Magnetic moments of Ti4Fe2In5 (P2/m)

The starting structure is that of Zr4Co2In5 (P2/m), with Co replaced by Fe, and Zr replaced by Ti.

Method
VASP relaxed the atoms and the lattice in PBE, with PBE PAW potentials (Ti_pv, Fe_pv, In_d), a 520 eV cutoff, Gaussian smearing of 0.1 eV and 4×9×3 k-points along the computed cell's own vectors. The spins are collinear and spin–orbit coupling is left out, so no moment has an orbital part. An atom's moment is the part within a sphere round it, so the atoms' moments needn't add up to the cell's.

Computing times, on virtual CPUs of a shared Intel Xeon server
Method | k-points | Work | Runs | Total CPU time
PBE (VASP) | 4×9×3 | 1 cell of 11 atoms, relaxed | 7 | 11 h
A total includes any relaxation, mostly from another method's geometry, and further runs for band edges, spin states, other properties or references, whose cells and meshes can differ.

The PBE formation energy is against the pure elements, each relaxed by the same method, and has no fitted corrections. In a test on known compounds, such values lay typically 0.05 eV per atom from measured enthalpies, and over 0.18 in one case of ten. It doesn't show whether the crystal is stable against other compounds.

Structure
The crystal is monoclinic, P2/m (No. 10), with a = 7.418 Å, b = 3.039 Å, c = 8.969 Å, β = 95.2°. These and the sites are of the conventional cell, and the computed one has 11 atoms.

Element | Site | Position | Spin moment in PBE (μB)
Ti | 2n | 0.1873, 1/2, 0.4390 | 0.00
Ti | 2n | 0.8091, 1/2, 0.1642 | 0.00
Fe | 2m | 0.0821, 0, 0.6366 | 0.00
In | 2m | 0.5363, 0, 0.3376 | 0.00
In | 2m | 0.1492, 0, 0.1389 | 0.00
In | 1d | 1/2, 0, 0 | 0.00

Results
Net spin moment of the 11-atom cell: PBE gives 0.00 μB
Formation energy: PBE gives −0.214 eV/atom
Volume: PBE gives 18.30 Å³ per atom

In PBE the state given has no atom with a moment of 0.1 μB or more, and no gap or one of under 0.1 eV. Its spins started with sizes of 3 μB on Fe. The crystal was first relaxed from a start with parallel spins, and two other patterns of signs were then tried at that geometry. Both ended with much the same moments as the first. An order that wasn't tried may lie lower. The relaxation kept the symmetry of the atoms and their starting spins. Any distortions of under 0.02 Å were then averaged out.